Relaxed structures: Cs2TlBiCl6

In Cs2TlBiCl6, every Cs atom was replaced by Li, K or Rb. Each began in the structure of Cs2TlBiCl6, and the atoms and the lattice relaxed within its symmetry.

Cs2TlBiCl6 (Fm-3m), unstable to distortion according to a learned potential, relaxed in PBEsol (VASP):
{"group": "Fm-3m", "cell": {"a": 11.3}, "sites": [["Bi", "4a", 0, 0, 0], ["Cl", "24e", 0, 0, 0.2379], ["Cs", "8c", 0.25, 0.25, 0.25], ["Tl", "4b", 0, 0, 0.5]]}

Cs2TlBiCl6 (Fm-3m), unstable to distortion according to a learned potential, relaxed in AM05 (Quantum ESPRESSO):
{"group": "Fm-3m", "cell": {"a": 11.462}, "sites": [["Bi", "4a", 0, 0, 0], ["Cl", "24e", 0, 0, 0.2357], ["Cs", "8c", 0.25, 0.25, 0.25], ["Tl", "4b", 0, 0, 0.5]]}

K2TlBiCl6 (Fm-3m), unstable to distortion according to a learned potential, relaxed in AM05 (Quantum ESPRESSO):
{"group": "Fm-3m", "cell": {"a": 11.37}, "sites": [["Bi", "4a", 0, 0, 0], ["Cl", "24e", 0, 0, 0.2368], ["K", "8c", 0.25, 0.25, 0.25], ["Tl", "4b", 0, 0, 0.5]]}

Rb2TlBiCl6 (Fm-3m), unstable to distortion according to a learned potential, relaxed in PBEsol (VASP):
{"group": "Fm-3m", "cell": {"a": 11.269}, "sites": [["Bi", "4a", 0, 0, 0], ["Cl", "24e", 0, 0, 0.2383], ["Rb", "8c", 0.25, 0.25, 0.25], ["Tl", "4b", 0, 0, 0.5]]}

Rb2TlBiCl6 (Fm-3m), held on the lattice of Cs2TlBiCl6, relaxed in PBEsol (VASP):
{"group": "Fm-3m", "cell": {"a": 11.301}, "sites": [["Bi", "4a", 0, 0, 0], ["Cl", "24e", 0, 0, 0.2379], ["Rb", "8c", 0.25, 0.25, 0.25], ["Tl", "4b", 0, 0, 0.5]]}
